Relaxed structures: Mg4Au3Ga

One point defect at a time was put into Mg4Au3Ga: Mg vacancy (8-fold site); Ga vacancy; Au-on-Ga antisite. The perfect cell has 32 atoms. Its lattice was held, and the atoms relaxed.

Mg4Au3Ga (P4/mmm), relaxed in r2SCAN:
{"group": "P4/mmm", "cell": {"a": 3.304, "c": 13.004}, "sites": [["Au", "1c", 0.5, 0.5, 0], ["Au", "2h", 0.5, 0.5, 0.2488], ["Ga", "1d", 0.5, 0.5, 0.5], ["Mg", "2g", 0, 0, 0.1236], ["Mg", "2g", 0, 0, 0.3672]]}

Mg4Au3Ga (P4/mmm), relaxed in PBEsol:
{"group": "P4/mmm", "cell": {"a": 3.298, "c": 12.94}, "sites": [["Au", "1c", 0.5, 0.5, 0], ["Au", "2h", 0.5, 0.5, 0.2479], ["Ga", "1d", 0.5, 0.5, 0.5], ["Mg", "2g", 0, 0, 0.1232], ["Mg", "2g", 0, 0, 0.3663]]}

A neutral Mg vacancy (8-fold site) in Mg4Au3Ga (P4/mmm), 32-atom cell, relaxed in r2SCAN:
{"group": "I4mm", "cell": {"a": 6.609, "c": 26.008}, "sites": [["Au", "8c", 0.2349, 0.2349, 0.8801], ["Au", "8c", 0.2392, 0.2392, 0.9971], ["Au", "8c", 0.2424, 0.2424, 0.6221], ["Ga", "8c", 0.2347, 0.2347, 0.2509], ["Mg", "2a", 0, 0, 0.0608], ["Mg", "2a", 0, 0, 0.177], ["Mg", "2a", 0, 0, 0.3267], ["Mg", "2a", 0, 0, 0.4396], ["Mg", "2a", 0, 0, 0.5564], ["Mg", "2a", 0, 0, 0.686], ["Mg", "2a", 0, 0, 0.8142], ["Mg", "4b", 0, 0.5, 0.0595], ["Mg", "4b", 0, 0.5, 0.1818], ["Mg", "4b", 0, 0.5, 0.3197], ["Mg", "4b", 0, 0.5, 0.4389]]}

A neutral Mg vacancy (8-fold site) in Mg4Au3Ga (P4/mmm), 32-atom cell, relaxed in PBEsol:
{"group": "I4mm", "cell": {"a": 6.595, "c": 25.88}, "sites": [["Au", "8c", 0.233, 0.233, 0.8807], ["Au", "8c", 0.2374, 0.2374, 0.9969], ["Au", "8c", 0.2421, 0.2421, 0.6216], ["Ga", "8c", 0.2352, 0.2352, 0.251], ["Mg", "2a", 0, 0, 0.061], ["Mg", "2a", 0, 0, 0.1768], ["Mg", "2a", 0, 0, 0.3273], ["Mg", "2a", 0, 0, 0.4398], ["Mg", "2a", 0, 0, 0.5559], ["Mg", "2a", 0, 0, 0.6857], ["Mg", "2a", 0, 0, 0.8143], ["Mg", "4b", 0, 0.5, 0.0592], ["Mg", "4b", 0, 0.5, 0.1814], ["Mg", "4b", 0, 0.5, 0.3202], ["Mg", "4b", 0, 0.5, 0.439]]}

A neutral Ga vacancy in Mg4Au3Ga (P4/mmm), 32-atom cell, relaxed in r2SCAN:
{"group": "I4/mmm", "cell": {"a": 6.609, "c": 26.008}, "sites": [["Au", "4d", 0, 0.5, 0.25], ["Au", "4e", 0, 0, 0.1266], ["Au", "4e", 0, 0, 0.2458], ["Au", "4e", 0, 0, 0.3807], ["Au", "8g", 0, 0.5, 0.1238], ["Ga", "2b", 0, 0, 0.5], ["Ga", "4c", 0, 0.5, 0], ["Mg", "16m", 0.2406, 0.2406, 0.0627], ["Mg", "16m", 0.2443, 0.2443, 0.313]]}

A neutral Ga vacancy in Mg4Au3Ga (P4/mmm), 32-atom cell, relaxed in PBEsol:
{"group": "I4/mmm", "cell": {"a": 6.595, "c": 25.88}, "sites": [["Au", "4d", 0, 0.5, 0.25], ["Au", "4e", 0, 0, 0.1277], ["Au", "4e", 0, 0, 0.2457], ["Au", "4e", 0, 0, 0.3812], ["Au", "8g", 0, 0.5, 0.124], ["Ga", "2b", 0, 0, 0.5], ["Ga", "4c", 0, 0.5, 0], ["Mg", "16m", 0.2395, 0.2395, 0.0629], ["Mg", "16m", 0.2437, 0.2437, 0.3129]]}

A neutral Au-on-Ga antisite in Mg4Au3Ga (P4/mmm), 32-atom cell, relaxed in r2SCAN:
{"group": "I4/mmm", "cell": {"a": 6.609, "c": 26.008}, "sites": [["Au", "2a", 0, 0, 0], ["Au", "4d", 0, 0.5, 0.25], ["Au", "4e", 0, 0, 0.1289], ["Au", "4e", 0, 0, 0.2488], ["Au", "4e", 0, 0, 0.3779], ["Au", "8g", 0, 0.5, 0.1248], ["Ga", "2b", 0, 0, 0.5], ["Ga", "4c", 0, 0.5, 0], ["Mg", "16m", 0.2443, 0.2443, 0.0649], ["Mg", "16m", 0.2467, 0.2467, 0.3121]]}

A neutral Au-on-Ga antisite in Mg4Au3Ga (P4/mmm), 32-atom cell, relaxed in PBEsol:
{"group": "I4/mmm", "cell": {"a": 6.595, "c": 25.88}, "sites": [["Au", "2a", 0, 0, 0], ["Au", "4d", 0, 0.5, 0.25], ["Au", "4e", 0, 0, 0.1291], ["Au", "4e", 0, 0, 0.2486], ["Au", "4e", 0, 0, 0.3778], ["Au", "8g", 0, 0.5, 0.1252], ["Ga", "2b", 0, 0, 0.5], ["Ga", "4c", 0, 0.5, 0], ["Mg", "16m", 0.244, 0.244, 0.0652], ["Mg", "16m", 0.2465, 0.2465, 0.312]]}
